Relaxed structures: AlB5N6

Hydrostatic pressure was applied to AlB5N6. The atoms and the lattice relaxed at each pressure.

AlB5N6 (R3), at 2 GPa, relaxed in PBEsol (VASP):
{"group": "R3", "cell": {"a": 4.583, "c": 12.946}, "sites": [["Al", "3a", 0, 0, 0.9938], ["B", "3a", 0, 0, 0.3314], ["B", "3a", 0, 0, 0.667], ["B", "9b", 0.0142, 0.6796, 0.1683], ["N", "3a", 0, 0, 0.1333], ["N", "3a", 0, 0, 0.4561], ["N", "3a", 0, 0, 0.7963], ["N", "9b", 0.0465, 0.7103, 0.2891]]}

AlB5N6 (R3), at 4 GPa, relaxed in PBEsol (VASP):
{"group": "R3", "cell": {"a": 4.575, "c": 12.919}, "sites": [["Al", "3a", 0, 0, 0.0063], ["B", "3a", 0, 0, 0.3329], ["B", "3a", 0, 0, 0.6685], ["B", "9b", 0.0013, 0.6538, 0.1651], ["N", "3a", 0, 0, 0.2037], ["N", "3a", 0, 0, 0.5439], ["N", "3a", 0, 0, 0.8668], ["N", "9b", 0.0029, 0.6229, 0.0442]]}

AlB5N6 (R3), at 6 GPa, relaxed in PBEsol (VASP):
{"group": "R3", "cell": {"a": 4.566, "c": 12.893}, "sites": [["Al", "3a", 0, 0, 0.0064], ["B", "3a", 0, 0, 0.3328], ["B", "3a", 0, 0, 0.6685], ["B", "9b", 0.0013, 0.6538, 0.1651], ["N", "3a", 0, 0, 0.2037], ["N", "3a", 0, 0, 0.5439], ["N", "3a", 0, 0, 0.8668], ["N", "9b", 0.0029, 0.6227, 0.0442]]}
